Relaxed structures: LaS

Biaxial strain was applied to LaS in the (001) plane. Positive strain is tensile. The atoms and the rest of the lattice relaxed, so that the only stress is the imposed one.

LaS (Fm-3m), relaxed in rev-vdW-DF2 (VASP):
{"group": "Fm-3m", "cell": {"a": 5.849}, "sites": [["La", "4a", 0, 0, 0], ["S", "4b", 0, 0, 0.5]]}

LaS (Fm-3m), relaxed in optB88-vdW (CP2K):
{"group": "Fm-3m", "cell": {"a": 5.898}, "sites": [["La", "4a", 0, 0, 0], ["S", "4b", 0, 0, 0.5]]}

LaS (Fm-3m), -2% biaxial strain in the (001) plane, relaxed in PBEsol (our DFT code):
{"group": "I4/mmm", "cell": {"a": 4.023, "c": 5.83}, "sites": [["La", "2a", 0, 0, 0], ["S", "2b", 0, 0, 0.5]]}

LaS (Fm-3m), -2% biaxial strain in the (001) plane, relaxed in r2SCAN (our DFT code):
{"group": "I4/mmm", "cell": {"a": 4.081, "c": 5.917}, "sites": [["La", "2a", 0, 0, 0], ["S", "2b", 0, 0, 0.5]]}

LaS (Fm-3m), -2% biaxial strain in the (001) plane, relaxed in optB88-vdW (CP2K):
{"group": "I4/mmm", "cell": {"a": 4.087, "c": 5.927}, "sites": [["La", "2a", 0, 0, 0], ["S", "2b", 0, 0, 0.5]]}

LaS (Fm-3m), -1% biaxial strain in the (001) plane, relaxed in PBEsol (our DFT code):
{"group": "I4/mmm", "cell": {"a": 4.064, "c": 5.818}, "sites": [["La", "2a", 0, 0, 0], ["S", "2b", 0, 0, 0.5]]}

LaS (Fm-3m), -1% biaxial strain in the (001) plane, relaxed in r2SCAN (our DFT code):
{"group": "I4/mmm", "cell": {"a": 4.123, "c": 5.902}, "sites": [["La", "2a", 0, 0, 0], ["S", "2b", 0, 0, 0.5]]}

LaS (Fm-3m), -1% biaxial strain in the (001) plane, relaxed in optB88-vdW (CP2K):
{"group": "I4/mmm", "cell": {"a": 4.129, "c": 5.912}, "sites": [["La", "2a", 0, 0, 0], ["S", "2b", 0, 0, 0.5]]}

LaS (Fm-3m), +1% biaxial strain in the (001) plane, relaxed in optB88-vdW (CP2K):
{"group": "I4/mmm", "cell": {"a": 4.212, "c": 5.884}, "sites": [["La", "2a", 0, 0, 0], ["S", "2b", 0, 0, 0.5]]}

LaS (Fm-3m), +2% biaxial strain in the (001) plane, relaxed in rev-vdW-DF2 (VASP):
{"group": "I4/mmm", "cell": {"a": 4.219, "c": 5.827}, "sites": [["La", "2a", 0, 0, 0], ["S", "2b", 0, 0, 0.5]]}

LaS (Fm-3m), +2% biaxial strain in the (001) plane, relaxed in optB88-vdW (CP2K):
{"group": "I4/mmm", "cell": {"a": 4.254, "c": 5.87}, "sites": [["La", "2a", 0, 0, 0], ["S", "2b", 0, 0, 0.5]]}

LaS (Fm-3m), +2% biaxial strain in the (001) plane, other dimensions held, relaxed in PBEsol (our DFT code):
{"group": "I4/mmm", "cell": {"a": 4.187, "c": 5.806}, "sites": [["La", "2a", 0, 0, 0], ["S", "2b", 0, 0, 0.5]]}

LaS (Fm-3m), +2% biaxial strain in the (001) plane, other dimensions held, relaxed in r2SCAN (our DFT code):
{"group": "I4/mmm", "cell": {"a": 4.247, "c": 5.889}, "sites": [["La", "2a", 0, 0, 0], ["S", "2b", 0, 0, 0.5]]}

LaS (Fm-3m), +2% biaxial strain in the (001) plane, other dimensions held, relaxed in optB88-vdW (CP2K):
{"group": "I4/mmm", "cell": {"a": 4.254, "c": 5.898}, "sites": [["La", "2a", 0, 0, 0], ["S", "2b", 0, 0, 0.5]]}
